Sr2MnO3 (C2/c)

The starting structure is that of Ba2ZnO3 (C2/c), with Zn replaced by Mn, and Ba replaced by Sr.

VASP relaxed the atoms and the lattice in PBE+U, with PBE PAW potentials (O, Mn_pv, Sr_sv), a 520 eV cutoff, Gaussian smearing of 0.05 eV, U = 3.9 eV on Mn d and 5×5×2 k-points along the computed cell's own vectors. r2SCAN was run once at that geometry, with no U, from the same starting spins. The spins are collinear and spin–orbit coupling is left out, so no moment has an orbital part. An atom's moment is the part within a sphere round it, so the atoms' moments needn't add up to the cell's. In a test, such moments on V to Ni lay typically 0.2 to 0.4 μB from measured ordered moments. In a test, a search of spin orders like the one below ended with antiparallel spins for three in four known antiferromagnets, and with parallel ones for seven in eight ferromagnets.

Computing times, on virtual CPUs of a shared Intel Xeon server
Method | k-points | Work | Runs | Total CPU time
PBE+U (VASP) | 5×5×2 | 1 cell of 24 atoms, relaxed | 7 | 5.1 h
r2SCAN (VASP) | 5×5×2 | 1 cell of 24 atoms, fixed geometry | 1 | 90 min
A total includes any relaxation, mostly from another method's geometry, and further runs for band edges, spin states, other properties or references, whose cells and meshes can differ.

The PBE+U formation energy is against the pure elements, each relaxed by the same method but with no U on Mn. It includes the fitted corrections of Wang et al. (2021) that the Materials Project uses: −0.687 eV for each O and −1.668 eV for each Mn. In a test on known compounds, such values lay typically 0.05 eV per atom from measured enthalpies, and over 0.18 in one case of ten. It doesn't show whether the crystal is stable against other compounds.

Property | Method and value
Net spin moment of the 24-atom cell | PBE+U gives 0.00 μB, r2SCAN gives 0.00 μB
Formation energy | PBE+U gives −2.669 eV/atom
Volume | PBE+U gives 16.19 Å³ per atom

In PBE+U the state given has antiparallel spins that cancel, and a gap at the computed k-points. Its spins started with sizes of 5 μB on Mn. The crystal was first relaxed from a start with parallel spins, and two other patterns of signs were then tried at that geometry. The lower lay 76 meV per atom of Mn below the first state, so it was relaxed in its turn and is the one given. The first had parallel spins, with a net moment of 20.00 μB for this cell. An order that wasn't tried may lie lower. The relaxation kept the symmetry of the atoms and their starting spins. Any distortions of under 0.02 Å were then averaged out.

The crystal is monoclinic (C2/c). Its 24-atom cell in JSON:
{"lattice_angstrom": [[2.8823, -5.5897, -0.0177], [2.8823, 5.5897, -0.0177], [-0.7876, 0.0, 12.0655]], "species": ["O", "O", "O", "O", "O", "O", "O", "O", "O", "O", "O", "O", "Mn", "Mn", "Mn", "Mn", "Sr", "Sr", "Sr", "Sr", "Sr", "Sr", "Sr", "Sr"], "fractional": [[0.6896, 0.8898, 0.9711], [0.1102, 0.3104, 0.5289], [0.3104, 0.1102, 0.0289], [0.8898, 0.6896, 0.4711], [0.0157, 0.9843, 0.75], [0.9843, 0.0157, 0.25], [0.3801, 0.6199, 0.75], [0.4846, 0.8461, 0.3736], [0.8461, 0.4846, 0.8736], [0.5154, 0.1539, 0.6264], [0.1539, 0.5154, 0.1264], [0.6199, 0.3801, 0.25], [0.299, 0.2886, 0.6662], [0.701, 0.7114, 0.3338], [0.7114, 0.701, 0.8338], [0.2886, 0.299, 0.1662], [0.5606, 0.9777, 0.1483], [0.9777, 0.5606, 0.6483], [0.4394, 0.0223, 0.8517], [0.0223, 0.4394, 0.3517], [0.111, 0.3244, 0.9264], [0.6756, 0.889, 0.5736], [0.889, 0.6756, 0.0736], [0.3244, 0.111, 0.4264]]}

Spin moments in μB, in the same order of atoms:
PBE+U: −0.04 0.04 0.04 −0.04 0.00 0.00 0.00 −0.01 −0.01 0.01 0.01 0.00 4.40 −4.40 −4.40 4.40 0.00 0.00 0.00 0.00 0.00 0.00 0.00 0.00
r2SCAN: −0.07 0.07 0.07 −0.07 0.00 0.00 0.00 −0.04 −0.04 0.04 0.04 0.00 4.21 −4.21 −4.21 4.21 −0.01 −0.01 0.01 0.01 0.00 0.00 0.00 0.00